Relaxed structures: MgPt3O6

In MgPt3O6, every Mg atom was replaced by Sr, Cd or Ba. Each began in the structure of MgPt3O6, and the atoms and the lattice relaxed within its symmetry.

SrPt3O6 (Cmmm), relaxed in r2SCAN (VASP):
{"group": "Cmmm", "cell": {"a": 7.352, "b": 10.404, "c": 3.256}, "sites": [["O", "4j", 0, 0.172, 0.5], ["O", "8p", 0.2008, 0.368, 0], ["Pt", "2b", 0, 0.5, 0], ["Pt", "4f", 0.25, 0.25, 0.5], ["Sr", "2a", 0, 0, 0]]}

CdPt3O6 (Cmmm), relaxed in r2SCAN (VASP):
{"group": "Cmmm", "cell": {"a": 7.243, "b": 10.222, "c": 3.197}, "sites": [["Cd", "2a", 0, 0, 0], ["O", "4j", 0, 0.1624, 0.5], ["O", "8p", 0.2061, 0.3706, 0], ["Pt", "2b", 0, 0.5, 0], ["Pt", "4f", 0.25, 0.25, 0.5]]}

BaPt3O6 (Cmmm), relaxed in r2SCAN (VASP):
{"group": "Cmmm", "cell": {"a": 7.451, "b": 10.637, "c": 3.282}, "sites": [["Ba", "2a", 0, 0, 0], ["O", "4j", 0, 0.1819, 0.5], ["O", "8p", 0.1946, 0.3653, 0], ["Pt", "2b", 0, 0.5, 0], ["Pt", "4f", 0.25, 0.25, 0.5]]}
